Relaxed structures: NaVSe2

In NaVSe2, every Se atom was replaced by O or S. Each began in the structure of NaVSe2, and the atoms and the lattice relaxed within its symmetry.

NaVSe2 (R-3m), spin-polarized, unstable to distortion according to a learned potential, relaxed in PBEsol (VASP):
{"group": "R-3m", "cell": {"a": 3.711, "c": 20.431}, "sites": [["Na", "3b", 0, 0, 0.5], ["Se", "6c", 0, 0, 0.2652], ["V", "3a", 0, 0, 0]]}

NaVS2 (R-3m), held on the lattice of NaVSe2, spin-polarized, relaxed in PBEsol (VASP):
{"group": "R-3m", "cell": {"a": 3.711, "c": 20.432}, "sites": [["Na", "3b", 0, 0, 0.5], ["S", "6c", 0, 0, 0.2706], ["V", "3a", 0, 0, 0]]}
